Relaxed structures from a DFT study of C on O's site in ZrO2 (P42/nmc)

They can include metastable forms and reference structures, such as a clean host or a free molecule. Learned potentials proposed many of the starting structures, and made any amorphous part.

A periodic cell (CO39Zr20, charge -2), relaxed in HSE06:
60
Lattice="3.6008 7.2017 -5.2272 3.6008 7.2017 5.2272 7.2017 -3.6008 -5.2272" pbc="T T T"
O 9.909 2.693 -8.126
O 8.106 4.474 -7.536
Zr 6.295 4.483 -6.551
Zr 9.905 4.475 -6.547
O 6.302 2.702 -5.506
O 9.953 2.674 -5.518
O 6.457 6.236 -5.514
O 9.906 6.27 -5.52
O 13.34 9.875 -5.528
O 8.112 0.88 -4.955
O 4.489 4.522 -4.956
O 8.181 4.442 -4.919
O 8.18 8.078 -4.901
O 11.642 8.085 -4.913
Zr 8.091 -0.989 -3.964
Zr 4.511 6.388 -3.959
Zr 4.489 2.745 -3.886
Zr 8.115 2.655 -3.885
Zr 8.1 6.248 -3.916
Zr 11.692 6.282 -3.949
Zr 8.093 9.894 -3.933
Zr 11.714 9.91 -3.934
O 6.291 -0.905 -2.888
O 2.675 2.733 -2.905
O 6.302 2.702 -2.913
O 9.933 2.673 -2.907
O 6.313 6.305 -2.888
O 9.916 6.32 -2.891
O 6.295 9.91 -2.897
O 9.903 9.902 -2.902
O 4.503 8.102 -2.353
O 4.505 0.9 -2.33
O 8.085 0.973 -2.293
O 4.523 4.43 -2.293
O 8.102 4.499 -2.328
O 8.101 8.128 -2.31
O 11.706 8.123 -2.313
O 8.098 11.681 -2.314
Zr 2.582 0.879 -1.265
Zr 6.264 0.892 -1.297
Zr 2.722 4.488 -1.321
Zr 6.345 4.512 -1.295
Zr 10.025 4.519 -1.269
Zr 6.302 8.124 -1.32
Zr 9.912 8.121 -1.32
Zr 6.282 11.716 -1.318
O 2.861 2.727 -0.298
O 6.302 2.7 -0.299
O 6.295 6.335 -0.292
O 9.752 6.364 -0.287
O 6.255 9.926 -0.291
C 0.901 0.898 0.116
O 4.498 8.104 0.206
O 4.56 4.516 0.313
O 8.017 4.525 0.33
O 8.028 8.16 0.307
Zr 4.518 6.322 1.274
Zr 8.103 6.353 1.312
O 6.289 6.279 2.337
O 4.504 8.103 2.717

A periodic cell (CO39Zr20, charge +6), relaxed in DD-RSH-CAM:
60
Lattice="3.6008 7.2017 -5.2272 3.6008 7.2017 5.2272 7.2017 -3.6008 -5.2272" pbc="T T T"
O 9.99 2.871 -7.973
O 10.011 6.091 -7.979
O 8.008 4.504 -7.568
Zr 6.137 4.482 -6.541
Zr 9.705 4.512 -6.39
O 6.259 2.747 -5.415
O 9.923 2.698 -5.378
O 6.085 6.2 -5.39
O 9.838 6.367 -5.364
O 13.68 9.98 -5.405
O 8.044 1.105 -5.111
O 4.383 4.304 -5.045
O 8.151 4.551 -5.008
O 11.76 8.167 -5.018
O 7.781 8.097 -4.846
O 4.758 8.095 -4.302
Zr 7.935 -0.57 -4.09
Zr 8.084 2.799 -3.959
Zr 4.365 5.954 -4.011
Zr 11.839 6.314 -3.859
Zr 8.262 6.358 -3.927
Zr 8.214 9.88 -3.931
Zr 4.637 2.622 -3.794
Zr 11.782 9.894 -3.801
C 5.571 8.112 -3.325
O 2.823 2.611 -2.796
O 9.794 2.859 -2.782
O 9.967 6.318 -2.829
O 5.878 7.017 -2.77
O 5.911 9.214 -2.82
O 9.947 9.856 -2.818
O 6.403 2.627 -2.731
O 8.207 0.778 -2.475
O 4.615 4.538 -2.424
O 7.886 4.817 -2.411
O 11.827 8.1 -2.425
O 7.898 11.495 -2.42
O 4.589 0.746 -2.263
O 8.151 8.1 -2.255
Zr 9.745 4.597 -1.44
Zr 9.999 8.167 -1.365
Zr 6.444 0.822 -1.338
Zr 2.774 0.858 -1.314
Zr 2.761 4.507 -1.239
Zr 6.26 11.8 -1.173
Zr 6.278 4.357 -1.096
Zr 6.587 8.072 -0.871
O 2.522 2.773 -0.173
O 10.025 6.276 -0.212
O 6.223 9.912 -0.206
O 6.16 2.564 -0.145
O 6.37 6.203 -0.127
O 8.112 4.392 0.22
O 4.513 4.485 0.234
O 4.526 8.085 0.22
O 8.157 8.031 0.408
Zr 4.422 6.336 1.327
Zr 8.057 6.14 1.452
O 6.219 6.267 2.438
O 4.486 8.139 3.03

A periodic cell (CO39Zr20, charge +5, net moment 1 μB), relaxed in DD-RSH-CAM:
60
Lattice="3.6008 7.2017 -5.2272 3.6008 7.2017 5.2272 7.2017 -3.6008 -5.2272" pbc="T T T"
O 9.816 2.668 -8.043
O 8.074 4.514 -7.632
Zr 6.266 4.436 -6.558
Zr 9.924 4.595 -6.568
O 5.679 6.533 -5.562
O 6.298 2.679 -5.477
O 9.844 2.803 -5.474
O 10.06 6.414 -5.458
O 7.916 4.716 -5.058
O 7.984 8.037 -5.076
O 11.987 8.321 -5.053
O 8.117 0.99 -4.981
O 4.501 4.413 -4.912
Zr 11.799 6.457 -4.082
Zr 4.566 2.601 -3.99
Zr 8.098 2.869 -3.982
Zr 8.048 9.84 -3.959
Zr 8.126 -0.724 -3.836
Zr 8.195 6.36 -3.823
Zr 11.579 9.941 -3.766
Zr 4.473 6.052 -3.593
O 2.696 2.556 -2.882
O 6.347 2.742 -2.853
O 9.836 2.892 -2.859
O 6.314 6.362 -2.879
O 6.316 -0.93 -2.839
O 9.987 6.136 -2.85
O 6.358 9.944 -2.812
O 9.807 9.999 -2.795
O 4.7 0.932 -2.491
O 7.946 4.601 -2.46
O 8.162 0.846 -2.424
O 8.164 8.043 -2.407
O 4.496 8.07 -2.391
O 11.635 8.086 -2.417
O 4.438 4.481 -2.276
O 8.107 11.882 -2.344
Zr 3.014 1.056 -1.466
Zr 6.418 0.937 -1.371
Zr 9.608 4.627 -1.42
Zr 6.233 4.409 -1.252
Zr 6.319 7.999 -1.301
Zr 6.373 11.595 -1.336
Zr 2.571 4.567 -1.204
Zr 9.911 8.058 -1.244
C 0.928 -0.038 -0.584
O 6.294 9.857 -0.277
O 6.967 13.754 -0.303
O 2.539 2.648 -0.206
O 6.237 2.642 -0.182
O 6.264 6.208 -0.249
O 10.054 6.243 -0.199
O 8.171 4.402 0.163
O 8.119 8.015 0.176
O 4.376 4.463 0.283
O 4.542 8.12 0.411
Zr 4.486 6.257 1.298
Zr 8.112 6.255 1.316
O 6.358 6.473 2.354
O 4.513 7.886 3.519

A periodic cell (CO39Zr20, charge +4), relaxed in DD-RSH-CAM:
60
Lattice="3.6008 7.2017 -5.2272 3.6008 7.2017 5.2272 7.2017 -3.6008 -5.2272" pbc="T T T"
O 9.759 2.65 -7.959
O 8.065 4.546 -7.694
Zr 6.272 4.287 -6.664
Zr 9.831 4.543 -6.581
O 6.307 2.595 -5.55
O 10.046 6.284 -5.458
O 9.855 2.783 -5.402
O 13.583 9.957 -5.342
O 5.61 7.09 -5.213
O 7.882 4.652 -5.084
O 8.089 7.959 -5.142
O 8.143 0.908 -4.975
O 4.681 4.554 -5.037
O 11.735 8.183 -5.028
Zr 4.582 2.678 -4.063
Zr 11.755 6.398 -4.016
Zr 8.031 9.818 -4.013
Zr 8.123 -0.792 -3.851
Zr 8.124 2.797 -3.936
Zr 11.675 9.931 -3.921
Zr 8.181 6.283 -3.813
Zr 4.405 6.132 -3.618
O 6.324 2.798 -2.96
O 2.751 2.498 -2.946
O 6.292 9.718 -2.914
O 9.88 9.932 -2.899
O 6.369 -0.985 -2.839
O 9.977 2.885 -2.788
O 9.96 6.111 -2.837
O 6.309 6.211 -2.838
O 4.78 0.886 -2.581
O 8.02 4.491 -2.453
O 8.208 0.93 -2.408
O 4.385 4.481 -2.38
O 8.157 8.008 -2.449
O 11.679 7.973 -2.39
O 8.075 11.692 -2.448
O 4.461 7.919 -2.261
Zr 3.112 1.027 -1.556
Zr 6.451 0.864 -1.306
Zr 6.206 4.465 -1.338
Zr 9.604 4.488 -1.282
Zr 9.904 7.984 -1.329
Zr 6.319 8.085 -1.284
Zr 6.393 11.821 -1.268
Zr 2.593 4.559 -1.201
O 6.219 2.65 -0.311
O 2.737 2.663 -0.263
O 6.336 9.992 -0.319
O 6.277 6.234 -0.217
O 9.839 6.279 -0.181
C 1.117 0.793 -0.115
O 8.027 8.079 0.147
O 4.438 4.474 0.2
O 8.049 4.461 0.162
O 4.658 8.101 0.501
Zr 4.534 6.216 1.253
Zr 8.117 6.308 1.269
O 6.289 6.474 2.482
O 4.523 8.279 3.864

A periodic cell (CO39Zr20, charge +3, net moment 1 μB), relaxed in DD-RSH-CAM:
60
Lattice="3.6008 7.2017 -5.2272 3.6008 7.2017 5.2272 7.2017 -3.6008 -5.2272" pbc="T T T"
O 9.771 2.683 -8.008
O 8.061 4.559 -7.671
Zr 6.271 4.283 -6.648
Zr 9.835 4.539 -6.596
O 6.348 2.585 -5.548
O 10.017 6.259 -5.463
O 9.824 2.789 -5.429
O 13.509 9.85 -5.401
O 5.611 7.062 -5.2
O 7.852 4.656 -5.058
O 8.104 7.965 -5.101
O 8.157 0.874 -4.97
O 4.683 4.519 -5.04
O 11.673 8.136 -5.01
Zr 4.559 2.68 -4.034
Zr 11.733 6.381 -3.993
Zr 8.052 9.861 -4.021
Zr 8.098 -0.856 -3.888
Zr 8.11 2.775 -3.93
Zr 11.678 9.906 -3.943
Zr 8.173 6.278 -3.802
Zr 4.416 6.154 -3.706
O 2.736 2.493 -2.964
O 6.302 2.798 -2.961
O 6.288 9.755 -2.942
O 9.893 9.928 -2.897
O 6.365 -0.966 -2.836
O 9.997 2.872 -2.825
O 9.96 6.131 -2.839
O 6.311 6.197 -2.84
O 4.736 0.877 -2.538
O 8.077 11.656 -2.456
O 8.18 0.974 -2.4
O 4.386 4.497 -2.394
O 8.046 4.466 -2.426
O 8.149 8.018 -2.423
O 11.69 7.992 -2.382
O 4.478 7.942 -2.261
Zr 3.061 1.037 -1.484
Zr 6.216 4.482 -1.355
Zr 6.421 0.854 -1.3
Zr 9.91 7.975 -1.317
Zr 6.329 8.083 -1.29
Zr 6.36 11.761 -1.324
Zr 9.662 4.438 -1.249
Zr 2.613 4.585 -1.231
O 2.892 2.745 -0.326
O 6.221 2.661 -0.314
O 6.315 9.971 -0.336
O 6.339 6.255 -0.225
O 9.823 6.281 -0.18
C 1.094 0.869 -0.029
O 4.506 4.533 0.198
O 8.075 4.451 0.197
O 8.047 8.101 0.171
O 4.649 8.092 0.497
Zr 4.554 6.232 1.279
Zr 8.105 6.315 1.27
O 6.268 6.457 2.485
O 4.512 8.336 3.861

A periodic cell (CO39Zr20, charge +2), relaxed in DD-RSH-CAM:
60
Lattice="3.6008 7.2017 -5.2272 3.6008 7.2017 5.2272 7.2017 -3.6008 -5.2272" pbc="T T T"
O 9.799 2.712 -8.06
O 8.102 4.616 -7.586
Zr 6.288 4.363 -6.592
Zr 9.936 4.577 -6.595
O 6.368 2.607 -5.568
O 9.731 2.807 -5.483
O 9.934 6.311 -5.498
O 5.652 6.677 -5.421
O 13.472 9.796 -5.441
O 8.121 0.841 -4.966
O 4.559 4.394 -5
O 7.79 4.667 -4.988
O 8.017 8.04 -4.995
O 11.652 8.117 -5.004
Zr 8.223 -1.035 -4.033
Zr 4.533 2.609 -3.991
Zr 11.7 6.359 -4.016
Zr 8.106 9.912 -4.016
Zr 8.104 2.752 -3.94
Zr 11.68 9.893 -3.94
Zr 4.42 6.114 -3.817
Zr 8.165 6.301 -3.824
O 2.692 2.458 -2.992
O 6.281 2.744 -2.95
O 6.335 9.823 -2.951
O 6.448 -0.948 -2.894
O 9.983 2.901 -2.892
O 9.966 6.12 -2.861
O 6.296 6.238 -2.886
O 9.903 10.016 -2.914
O 4.714 0.843 -2.458
O 8.202 1.06 -2.384
O 4.385 4.494 -2.364
O 8.014 4.466 -2.389
O 8.178 8.018 -2.372
O 11.678 8.034 -2.399
O 8.092 11.723 -2.405
O 4.526 8.01 -2.341
Zr 6.449 0.902 -1.374
Zr 2.978 1.075 -1.39
Zr 6.2 4.507 -1.352
Zr 9.671 4.384 -1.255
Zr 2.588 4.647 -1.261
Zr 6.356 8.044 -1.342
Zr 9.937 7.958 -1.257
Zr 6.356 11.682 -1.329
O 6.249 9.886 -0.357
O 6.218 2.678 -0.319
O 2.864 2.848 -0.341
O 6.314 6.285 -0.281
O 9.901 6.212 -0.212
C 1.248 0.674 -0.072
O 8.088 4.458 0.248
O 4.524 4.571 0.233
O 8.121 8.058 0.203
O 4.488 8.084 0.407
Zr 4.583 6.257 1.312
Zr 8.183 6.29 1.345
O 6.307 6.457 2.384
O 4.496 8.163 3.793

A periodic cell (CO39Zr20, charge +1, net moment 1 μB), relaxed in DD-RSH-CAM:
60
Lattice="3.6008 7.2017 -5.2272 3.6008 7.2017 5.2272 7.2017 -3.6008 -5.2272" pbc="T T T"
O 9.855 2.725 -8.107
O 8.076 4.579 -7.587
Zr 6.307 4.478 -6.543
Zr 9.877 4.503 -6.538
O 6.302 2.701 -5.53
O 9.951 2.659 -5.525
O 6.474 6.21 -5.516
O 9.95 6.309 -5.543
O 13.398 9.873 -5.499
O 8.121 0.887 -4.973
O 4.48 4.515 -4.973
O 8.207 4.451 -4.969
O 8.13 8.076 -4.96
O 11.649 8.134 -4.989
Zr 11.681 6.377 -4.004
Zr 8.108 9.88 -3.951
Zr 11.693 9.925 -3.951
Zr 8.147 -0.882 -3.874
Zr 4.46 2.697 -3.914
Zr 8.143 2.704 -3.915
Zr 8.084 6.233 -3.92
Zr 4.454 6.283 -3.874
O 6.348 -0.886 -2.909
O 2.627 2.513 -2.894
O 6.302 2.701 -2.948
O 9.974 2.887 -2.892
O 9.954 6.087 -2.906
O 6.254 6.286 -2.909
O 6.347 9.877 -2.881
O 9.901 9.901 -2.919
O 4.634 0.891 -2.388
O 8.19 0.962 -2.378
O 4.412 4.44 -2.378
O 7.969 4.511 -2.386
O 8.127 8.02 -2.36
O 11.679 8.055 -2.381
O 8.127 11.748 -2.381
O 4.5 8.101 -2.34
Zr 6.407 0.91 -1.341
Zr 2.631 4.478 -1.297
Zr 6.193 4.491 -1.341
Zr 6.325 8.103 -1.312
Zr 9.898 8.125 -1.317
Zr 6.371 11.726 -1.299
Zr 2.969 0.864 -1.238
Zr 9.636 4.539 -1.238
O 2.808 2.73 -0.274
O 6.304 2.701 -0.324
O 6.256 6.295 -0.315
O 9.735 6.392 -0.288
O 6.255 9.945 -0.297
C 0.902 0.9 0.034
O 4.556 4.47 0.238
O 8.075 4.529 0.267
O 7.997 8.152 0.256
O 4.502 8.101 0.399
Zr 4.52 6.225 1.223
Zr 8.119 6.371 1.309
O 6.248 6.516 2.321
O 4.501 8.104 3.904

A periodic cell (CO39Zr20), relaxed in DD-RSH-CAM:
60
Lattice="3.6008 7.2017 -5.2272 3.6008 7.2017 5.2272 7.2017 -3.6008 -5.2272" pbc="T T T"
O 9.857 2.702 -8.114
O 8.087 4.566 -7.577
Zr 6.308 4.475 -6.545
Zr 9.887 4.504 -6.541
O 9.95 6.304 -5.552
O 6.302 2.701 -5.543
O 9.967 2.667 -5.531
O 6.468 6.204 -5.519
O 13.368 9.852 -5.512
O 8.127 0.906 -4.98
O 4.475 4.497 -4.979
O 8.206 4.45 -4.96
O 11.63 8.122 -4.967
O 8.116 8.072 -4.942
Zr 8.146 -0.933 -3.966
Zr 4.455 6.334 -3.964
Zr 11.667 6.37 -3.99
Zr 8.102 9.882 -3.953
Zr 11.701 9.923 -3.953
Zr 4.453 2.705 -3.899
Zr 8.149 2.697 -3.9
Zr 8.068 6.224 -3.911
O 6.301 2.7 -2.965
O 6.348 -0.866 -2.911
O 2.613 2.5 -2.908
O 9.989 2.9 -2.906
O 9.935 6.107 -2.908
O 6.254 6.267 -2.91
O 6.345 9.903 -2.888
O 9.902 9.901 -2.924
O 4.622 0.901 -2.373
O 7.981 4.499 -2.371
O 11.676 8.049 -2.374
O 8.13 11.754 -2.375
O 8.19 1.055 -2.336
O 4.412 4.347 -2.336
O 8.115 8.035 -2.349
O 4.501 8.102 -2.332
Zr 6.407 0.91 -1.347
Zr 2.639 4.5 -1.308
Zr 6.194 4.492 -1.348
Zr 6.315 8.101 -1.315
Zr 9.896 8.129 -1.319
Zr 6.364 11.705 -1.309
Zr 2.93 0.879 -1.225
Zr 9.674 4.523 -1.226
O 6.303 2.701 -0.331
O 2.837 2.752 -0.286
O 6.257 6.299 -0.323
O 9.739 6.398 -0.291
O 6.238 9.936 -0.304
C 0.901 0.9 0.098
O 4.574 4.482 0.26
O 8.089 4.533 0.285
O 7.999 8.153 0.266
O 4.502 8.102 0.407
Zr 4.535 6.232 1.238
Zr 8.136 6.38 1.318
O 6.267 6.495 2.32
O 4.501 8.103 3.862

A periodic cell (CO39Zr20, charge -1, net moment 1 μB), relaxed in DD-RSH-CAM:
60
Lattice="3.6008 7.2017 -5.2272 3.6008 7.2017 5.2272 7.2017 -3.6008 -5.2272" pbc="T T T"
O 9.912 2.683 -8.124
O 8.11 4.463 -7.538
Zr 6.303 4.471 -6.559
Zr 9.905 4.472 -6.526
O 6.302 2.701 -5.509
O 9.953 2.665 -5.526
O 6.465 6.227 -5.547
O 9.933 6.287 -5.53
O 13.443 9.953 -5.529
O 8.113 0.881 -4.93
O 8.197 4.448 -4.917
O 4.487 4.52 -4.93
O 8.187 8.079 -4.908
O 11.7 8.123 -4.912
Zr 11.709 6.297 -3.965
Zr 8.072 -0.918 -3.882
Zr 4.495 2.734 -3.895
Zr 8.11 2.666 -3.894
Zr 4.532 6.316 -3.878
Zr 8.11 6.26 -3.942
Zr 8.085 9.875 -3.921
Zr 11.72 9.93 -3.921
O 6.279 -0.909 -2.902
O 2.689 2.73 -2.915
O 6.302 2.7 -2.913
O 9.916 2.673 -2.915
O 6.326 6.309 -2.902
O 9.915 6.304 -2.915
O 6.292 9.919 -2.897
O 9.903 9.902 -2.91
O 4.509 0.899 -2.327
O 8.087 0.948 -2.288
O 4.518 4.455 -2.288
O 8.095 4.5 -2.326
O 4.502 8.102 -2.317
O 8.097 8.138 -2.312
O 11.704 8.105 -2.299
O 8.103 11.699 -2.3
Zr 2.624 0.829 -1.343
Zr 6.268 0.904 -1.289
Zr 2.708 4.455 -1.298
Zr 6.337 4.497 -1.287
Zr 9.983 4.571 -1.346
Zr 6.301 8.132 -1.301
Zr 9.903 8.132 -1.331
Zr 6.296 11.748 -1.298
O 2.761 2.649 -0.302
O 6.302 2.7 -0.299
O 6.271 6.317 -0.303
O 9.743 6.374 -0.319
O 6.254 9.937 -0.299
C 0.9 0.898 0.151
O 4.5 8.102 0.231
O 4.504 4.48 0.315
O 8.013 4.525 0.321
O 8.009 8.154 0.308
Zr 4.497 6.305 1.262
Zr 8.096 6.343 1.287
O 6.29 6.296 2.312
O 4.504 8.102 2.733

A periodic cell (CO39Zr20, charge -2), relaxed in DD-RSH-CAM:
60
Lattice="3.6008 7.2017 -5.2272 3.6008 7.2017 5.2272 7.2017 -3.6008 -5.2272" pbc="T T T"
O 9.906 2.692 -8.137
O 8.107 4.469 -7.523
Zr 6.296 4.48 -6.551
Zr 9.903 4.475 -6.54
O 6.302 2.701 -5.52
O 9.958 2.673 -5.533
O 6.464 6.234 -5.529
O 9.908 6.269 -5.534
O 13.331 9.877 -5.542
O 8.112 0.882 -4.943
O 8.185 4.44 -4.904
O 4.487 4.521 -4.942
O 8.186 8.077 -4.886
O 11.639 8.085 -4.9
Zr 8.092 -0.978 -3.954
Zr 11.689 6.281 -3.955
Zr 4.491 2.746 -3.887
Zr 8.114 2.655 -3.885
Zr 8.102 6.247 -3.92
Zr 4.513 6.377 -3.95
Zr 8.093 9.895 -3.936
Zr 11.711 9.909 -3.937
O 6.29 -0.907 -2.9
O 2.674 2.738 -2.92
O 6.302 2.701 -2.927
O 9.932 2.668 -2.92
O 6.316 6.306 -2.898
O 9.916 6.32 -2.905
O 6.297 9.911 -2.908
O 9.902 9.902 -2.916
O 4.508 0.9 -2.317
O 8.083 0.978 -2.28
O 4.522 4.426 -2.28
O 8.097 4.5 -2.314
O 4.502 8.101 -2.341
O 8.1 8.133 -2.297
O 11.707 8.12 -2.3
O 8.1 11.684 -2.3
Zr 2.587 0.879 -1.269
Zr 6.262 0.892 -1.292
Zr 2.722 4.485 -1.317
Zr 6.344 4.51 -1.291
Zr 10.022 4.52 -1.276
Zr 6.303 8.128 -1.315
Zr 9.91 8.122 -1.321
Zr 6.283 11.717 -1.317
O 2.869 2.726 -0.312
O 6.302 2.7 -0.311
O 6.293 6.336 -0.305
O 9.746 6.365 -0.303
O 6.249 9.928 -0.304
C 0.9 0.897 0.125
O 4.5 8.102 0.217
O 4.564 4.516 0.327
O 8.012 4.528 0.343
O 8.023 8.161 0.322
Zr 4.516 6.321 1.271
Zr 8.105 6.356 1.31
O 6.29 6.279 2.322
O 4.506 8.102 2.726
